Relaxed structures: In3AlAs4

One point defect at a time was put into In3AlAs4: As vacancy (next to 3 Al and 3 In); Al-on-As antisite (next to 6 In); Al-on-In antisite (site 1 of 2). The perfect cell has 32 atoms. Its lattice was held, and the atoms relaxed.

In3AlAs4 (R-3m), relaxed in PBEsol:
{"group": "R-3m", "cell": {"a": 3.942, "c": 38.253}, "sites": [["Al", "3b", 0, 0, 0.5], ["As", "6c", 0, 0, 0.1312], ["As", "6c", 0, 0, 0.3763], ["In", "3a", 0, 0, 0], ["In", "6c", 0, 0, 0.2472]]}

A neutral As vacancy (next to 3 Al and 3 In) in In3AlAs4 (R-3m), 32-atom cell, relaxed in r2SCAN:
{"group": "R3m", "cell": {"a": 7.904, "c": 38.634}, "sites": [["Al", "3a", 0, 0, 0.5002], ["Al", "9b", 0.1814, 0.3629, 0.8294], ["As", "3a", 0, 0, 0.1262], ["As", "3a", 0, 0, 0.3762], ["As", "3a", 0, 0, 0.6248], ["As", "9b", 0.0023, 0.5011, 0.8699], ["As", "9b", 0.0031, 0.5016, 0.3765], ["As", "9b", 0.0041, 0.5021, 0.6234], ["As", "9b", 0.1706, 0.3412, 0.4674], ["In", "3a", 0, 0, 0.0009], ["In", "3a", 0, 0, 0.2485], ["In", "3a", 0, 0, 0.7531], ["In", "9b", 0.0134, 0.5067, 0.2495], ["In", "9b", 0.1679, 0.3358, 0.3335], ["In", "9b", 0.1691, 0.3382, 0.0842]]}

A neutral As vacancy (next to 3 Al and 3 In) in In3AlAs4 (R-3m), 32-atom cell, relaxed in PBEsol:
{"group": "R3m", "cell": {"a": 7.883, "c": 38.253}, "sites": [["Al", "3a", 0, 0, 0.4992], ["Al", "9b", 0.0282, 0.5141, 0.5035], ["As", "3a", 0, 0, 0.3766], ["As", "3a", 0, 0, 0.6244], ["As", "3a", 0, 0, 0.8743], ["As", "9b", 0.0066, 0.5033, 0.8656], ["As", "9b", 0.1682, 0.3364, 0.4637], ["As", "9b", 0.1688, 0.3375, 0.9567], ["As", "9b", 0.169, 0.3381, 0.7095], ["In", "3a", 0, 0, 0.2463], ["In", "3a", 0, 0, 0.7513], ["In", "3a", 0, 0, 0.9984], ["In", "9b", 0.0051, 0.5026, 0.0003], ["In", "9b", 0.0079, 0.5039, 0.2485], ["In", "9b", 0.17, 0.34, 0.0849]]}

A neutral Al-on-As antisite (next to 6 In) in In3AlAs4 (R-3m), 32-atom cell, relaxed in r2SCAN:
{"group": "R3m", "cell": {"a": 7.904, "c": 38.634}, "sites": [["Al", "3a", 0, 0, 0.0007], ["Al", "3a", 0, 0, 0.8758], ["Al", "9b", 0.169, 0.338, 0.3341], ["As", "3a", 0, 0, 0.1222], ["As", "3a", 0, 0, 0.3676], ["As", "3a", 0, 0, 0.6307], ["As", "9b", 0.001, 0.5005, 0.8763], ["As", "9b", 0.001, 0.5005, 0.3696], ["As", "9b", 0.0024, 0.5012, 0.124], ["As", "9b", 0.1667, 0.3334, 0.9644], ["In", "3a", 0, 0, 0.253], ["In", "3a", 0, 0, 0.5005], ["In", "3a", 0, 0, 0.7481], ["In", "9b", 0.0094, 0.5047, 0.2545], ["In", "9b", 0.1678, 0.3356, 0.0801], ["In", "9b", 0.1732, 0.3464, 0.8308]]}

A neutral Al-on-As antisite (next to 6 In) in In3AlAs4 (R-3m), 32-atom cell, relaxed in PBEsol:
{"group": "R3m", "cell": {"a": 7.883, "c": 38.253}, "sites": [["Al", "3a", 0, 0, 0.4988], ["Al", "3a", 0, 0, 0.625], ["Al", "9b", 0.0065, 0.5032, 0.4996], ["As", "3a", 0, 0, 0.133], ["As", "3a", 0, 0, 0.3785], ["As", "3a", 0, 0, 0.8695], ["As", "9b", 0.1671, 0.3342, 0.2018], ["As", "9b", 0.1675, 0.335, 0.4638], ["As", "9b", 0.1675, 0.3351, 0.9568], ["As", "9b", 0.168, 0.3361, 0.709], ["In", "3a", 0, 0, 0.2464], ["In", "3a", 0, 0, 0.7519], ["In", "3a", 0, 0, 0.999], ["In", "9b", 0.0043, 0.5021, 0.7536], ["In", "9b", 0.0145, 0.5072, 0.0023], ["In", "9b", 0.1698, 0.3396, 0.579]]}

A neutral Al-on-In antisite (site 1 of 2) in In3AlAs4 (R-3m), 32-atom cell, relaxed in r2SCAN:
{"group": "R3m", "cell": {"a": 7.904, "c": 38.634}, "sites": [["Al", "3a", 0, 0, 0.4991], ["Al", "3a", 0, 0, 0.7526], ["Al", "9b", 0.0014, 0.5007, 0.4998], ["As", "3a", 0, 0, 0.1308], ["As", "3a", 0, 0, 0.376], ["As", "3a", 0, 0, 0.6237], ["As", "3a", 0, 0, 0.8691], ["As", "9b", 0.0022, 0.5011, 0.6242], ["As", "9b", 0.016, 0.508, 0.3785], ["As", "9b", 0.1675, 0.3351, 0.2018], ["As", "9b", 0.1736, 0.3472, 0.462], ["In", "3a", 0, 0, 0.0022], ["In", "3a", 0, 0, 0.2478], ["In", "9b", 0.1667, 0.3334, 0.0858], ["In", "9b", 0.1668, 0.3336, 0.5807], ["In", "9b", 0.1669, 0.3338, 0.3333]]}

A neutral Al-on-In antisite (site 1 of 2) in In3AlAs4 (R-3m), 32-atom cell, relaxed in PBEsol:
{"group": "R3m", "cell": {"a": 7.883, "c": 38.253}, "sites": [["Al", "3a", 0, 0, 0.2466], ["Al", "3a", 0, 0, 0.5016], ["Al", "9b", 0.1667, 0.3333, 0.8334], ["As", "3a", 0, 0, 0.1316], ["As", "3a", 0, 0, 0.3765], ["As", "3a", 0, 0, 0.6242], ["As", "3a", 0, 0, 0.869], ["As", "9b", 0.0019, 0.5009, 0.1317], ["As", "9b", 0.0133, 0.5067, 0.8709], ["As", "9b", 0.1682, 0.3364, 0.7091], ["As", "9b", 0.1756, 0.3511, 0.9546], ["In", "3a", 0, 0, 0.7524], ["In", "3a", 0, 0, 0.9971], ["In", "9b", 0.0004, 0.5002, 0.2474], ["In", "9b", 0.0007, 0.5004, 0.753], ["In", "9b", 0.0009, 0.5005, 0.0002]]}
